Relaxed structures: Ta2NbN3

In Ta2NbN3, one N atom in 15 (next to 4 Nb and 2 Ta) was replaced by C or O. All runs used one cell of 30 atoms, in which the atoms and the lattice relaxed.

C substituting for N (next to 4 Nb and 2 Ta) in Ta2NbN3 (Amm2), 1 in 15, relaxed in PBEsol (VASP):
30
Lattice="5.7307 2.9341 0 2.8655 -5.8684 0 2.8654 1.467 -7.6259" pbc="T T T"
Ta 4.298 -1.467 -7.621
Ta 7.164 -1.465 -7.624
Ta 7.163 1.465 -7.624
N 5.726 -1.461 -5.931
N 8.596 -1.463 -5.939
N 2.865 1.467 -5.932
N 5.731 1.463 -5.939
N 8.601 1.461 -5.931
Ta 4.299 -2.936 -5.081
Ta 7.168 -2.933 -5.08
Ta 4.298 0.002 -5.081
Ta 7.163 0 -5.08
Ta 7.159 2.933 -5.08
N 5.73 -2.932 -3.412
N 2.866 -0.003 -3.412
N 5.726 -0.005 -3.411
N 8.601 0.004 -3.411
C 5.731 2.934 -3.398
Nb 4.296 -4.4 -2.547
Nb 4.298 -1.467 -2.549
Nb 7.166 -1.468 -2.547
Nb 4.3 1.466 -2.547
Nb 7.161 1.468 -2.547
N 2.865 -4.396 -0.823
N 2.869 -1.465 -0.827
N 5.727 -1.47 -0.827
N 2.865 1.467 -0.823
N 5.731 1.462 -0.823
Ta 7.164 -2.934 0
Ta 1.432 0 0

O substituting for N (next to 4 Nb and 2 Ta) in Ta2NbN3 (Amm2), 1 in 15, relaxed in PBEsol (VASP):
30
Lattice="5.743 2.9292 0 2.8714 -5.8582 0 2.8715 1.4646 -7.6053" pbc="T T T"
N 5.743 -1.468 -5.916
N 8.614 -1.471 -5.907
N 2.872 1.465 -5.92
N 5.743 1.472 -5.907
N 8.614 1.468 -5.916
Ta 4.305 -2.93 -5.063
Ta 7.163 -2.929 -5.081
Ta 4.309 0.001 -5.063
Ta 7.179 0 -5.062
Ta 7.195 2.929 -5.081
N 5.742 -2.927 -3.392
N 2.872 -0.002 -3.392
N 5.743 0.009 -3.39
N 8.614 -0.009 -3.39
O 5.743 2.929 -3.401
Nb 4.32 -4.383 -2.534
Nb 4.307 -1.464 -2.54
Nb 7.165 -1.452 -2.533
Nb 4.294 1.454 -2.534
Nb 7.193 1.453 -2.533
N 2.871 -4.396 -0.839
N 2.871 -1.467 -0.828
N 5.743 -1.462 -0.828
N 2.872 1.465 -0.832
N 5.743 1.467 -0.839
Ta 1.436 -2.929 -0.001
Ta 4.307 -2.929 0
Ta 7.178 -2.929 -0.003
Ta 1.436 0 -0.003
Ta 4.308 0 0
